Relaxed structures: Nb2Te3

Films of Nb2Te3 were cut with (010) or (110) faces. Each has the bulk's composition, and bare surfaces. The in-plane lattice was held at the bulk's, and all atoms relaxed.

The (010) surface of Nb2Te3 (P21/m), 8.9 Å film, relaxed in r2SCAN:
25
Lattice="9.9318 -0.1161 0 -1.8681 6.927 0 0 0 20.1555" pbc="T T F"
Te 2.338 3.273 5.818
Te -1.511 5.728 6.006
Te 4.518 6.701 6.421
Nb 4.387 1.884 7.007
Nb 1.313 1.028 7.055
Nb 3.723 4.456 8.084
Te 9.146 1.922 8.297
Te 6.2 3.345 8.263
Nb 6.877 6.164 8.269
Te 1.453 6.742 8.378
Nb 0.986 0.752 10.078
Nb 4.531 1.954 10.078
Te 2.117 3.381 10.078
Te -1.344 5.045 10.078
Te 4.655 6.523 10.078
Te 1.453 6.742 11.778
Te 9.146 1.922 11.859
Te 6.2 3.345 11.893
Nb 6.877 6.164 11.886
Nb 3.723 4.456 12.071
Nb 1.313 1.028 13.101
Nb 4.387 1.884 13.149
Te 4.518 6.701 13.734
Te -1.511 5.728 14.15
Te 2.338 3.273 14.338

The (010) surface of Nb2Te3 (P21/m), 8.9 Å film, relaxed in PBEsol:
25
Lattice="9.6965 0.0012 0 -1.7437 6.7825 0 0 0 20.1555" pbc="T T F"
Te 2.259 3.341 5.961
Te -1.378 5.55 6.105
Te 4.525 6.665 6.492
Nb 1.314 1.015 7.062
Nb 4.307 1.905 7.066
Nb 3.653 4.493 8.199
Te 8.939 1.977 8.341
Te 6.109 3.344 8.327
Nb 6.767 6.089 8.386
Te 1.541 6.585 8.392
Nb 1.055 0.715 10.078
Nb 4.372 1.962 10.078
Te 1.982 3.388 10.078
Te -1.139 4.868 10.078
Te 4.585 6.527 10.078
Te 8.939 1.977 11.814
Te 6.109 3.344 11.829
Nb 6.767 6.089 11.769
Te 1.541 6.585 11.763
Nb 3.653 4.493 11.956
Nb 1.314 1.015 13.094
Nb 4.307 1.905 13.09
Te 4.525 6.665 13.663
Te -1.378 5.55 14.05
Te 2.259 3.341 14.194

The (110) surface of Nb2Te3 (P21/m), 9.5 Å film, relaxed in r2SCAN:
30
Lattice="9.9319 -0.1027 0 -1.8681 7.8456 0 0 0 22.0722" pbc="T T F"
Te 5.803 3.845 6.746
Nb 3.814 5.546 6.776
Te 6.816 0.091 6.893
Nb 1.054 1.226 7.186
Te -1.513 6.564 7.501
Te 9.094 2.891 7.667
Te 1.781 5.202 8.398
Te 3.409 1.283 8.455
Nb 8.929 0.492 8.999
Nb 4.295 4.056 9.023
Nb 3.717 7.001 9.207
Nb 1.163 2.603 9.605
Te 6.604 1.773 10.343
Te 5.91 5.869 10.373
Te -0.632 4.602 10.859
Te 0.579 0.509 11.213
Te 3.274 3.234 11.729
Te 2.101 6.984 11.7
Nb 8.716 2.404 12.468
Nb 4.294 5.852 12.865
Nb 5.583 0.951 13.049
Nb 0.95 4.515 13.073
Te 6.47 3.725 13.617
Te 6.23 7.651 13.674
Te 0.785 2.117 14.405
Te -0.408 6.392 14.571
Nb 8.824 3.781 14.886
Te 3.063 4.917 15.179
Te 4.076 1.162 15.327
Nb 4.197 7.307 15.296

The (110) surface of Nb2Te3 (P21/m), 9.5 Å film, relaxed in PBEsol:
30
Lattice="9.6965 0.0011 0 -1.7437 7.6685 0 0 0 22.0722" pbc="T T F"
Te 5.748 3.841 6.825
Nb 3.77 5.535 6.874
Te 6.704 0.219 7.016
Nb 0.992 1.322 7.316
Te -1.403 6.479 7.587
Te 8.838 3.083 7.841
Te 3.362 1.332 8.511
Te 1.759 5.162 8.5
Nb 4.273 4.034 9.112
Nb 8.675 0.676 9.161
Nb 3.671 6.966 9.308
Nb 1.157 2.67 9.798
Te 6.384 1.928 10.307
Te 5.908 5.856 10.38
Te -0.684 4.596 10.848
Te 0.684 0.411 11.224
Te 2.045 6.82 11.692
Te 3.313 3.08 11.765
Nb 8.54 2.337 12.274
Nb 4.283 5.71 12.764
Nb 1.022 4.332 12.911
Nb 5.424 0.974 12.96
Te 6.336 3.676 13.561
Te 6.194 7.514 13.572
Te 0.859 1.925 14.231
Te -0.34 6.196 14.485
Nb 8.705 3.686 14.756
Te 2.993 4.789 15.056
Te 3.949 1.167 15.247
Nb 4.184 7.142 15.199
